Computed properties of PbHgZn2S4 (R3m)

This crystal was derived from CdHgZn2S4 (R3m; itself made from HgZnS2 by substitution) by replacing Cd by Pb.

How was it computed?
HSE06: hybrid DFT (our DFT code), gave the structure
r2SCAN: meta-GGA DFT (our DFT code), relaxed for itself
DD-RSH-CAM+SOC: dielectric-dependent hybrid DFT (our DFT code), at the HSE06 geometry

Computing times, on virtual CPUs of a shared AMD EPYC server
Method | k-points | One run
HSE06 (our DFT code) | 4×4×4 | 58 s on 2 CPUs
r2SCAN (our DFT code) | 8×8×8 | 98 s on 1 CPU
r2SCAN+rVV10 (our DFT code) | 8×8×8 | 59 s on 1 CPU
TASK (VASP) | 8×8×8 | not given
DD-RSH-CAM+SOC (our DFT code) | 5×5×5 | 2.7 min on 12 CPUs
One run is the wall time to compute the 8-atom cell from scratch, at fixed geometry with those k-points, plus any analysis of its bands, orbitals and charges, which differs between methods. One run of DD-RSH-CAM+SOC (our DFT code) leaves out the run for its permittivity. Semilocal runs correct the energies, forces and stresses of HSE06 (our DFT code) for a coarse k-mesh, and a single run's time leaves them out.

A machine-learned potential finds that this structure, once disturbed, distorts and gains at least 47 meV per atom. The formation energy's elemental references include the S8 molecule. DD-RSH-CAM is a range-separated dielectric-dependent hybrid on PBE, with full exact exchange at short range and a share 1/ε∞ at long range. Its range is here the published mean, and isn't fitted. By the cell's electronic permittivity in r2SCAN, 1/ε∞ is 14.7%. The HSE06 k-mesh is coarse, which can put its gap about 0.05 eV off.

Where are the atoms?
data_PbHgZn2S4
_symmetry_space_group_name_H-M 'R3m'
_symmetry_Int_Tables_number 160
_cell_length_a 4
_cell_length_b 4
_cell_length_c 42.715
_cell_angle_alpha 90
_cell_angle_beta 90
_cell_angle_gamma 120
loop_
_atom_site_label
_atom_site_fract_x
_atom_site_fract_y
_atom_site_fract_z
S1 0 0 0.0741
S2 0 0 0.2998
S3 0 0 0.5622
S4 0 0 0.8123
Zn1 0 0 0.2433
Zn2 0 0 0.7563
Pb1 0 0 0.0009
Hg1 0 0 0.501

What is known of its stability?
At 0 K, HSE06 finds a vibration that is very soft or unstable.

What does the calculation predict?
Property | Method and value
Band gap (eV) | HSE06 gives 1.47, r2SCAN gives 0.87, DD-RSH-CAM+SOC gives 1.69
Formation energy (eV/atom) | HSE06 gives −0.576, r2SCAN gives −0.604
Volume per atom (Å³) | HSE06 gives 24.67, r2SCAN gives 24.35
Harmonic-mean electron mass (m_e) | r2SCAN gives 0.759

In HSE06 the gap is indirect. Local-orbital LDA in the program CP2K disagrees on the band gap, giving 0.34 eV.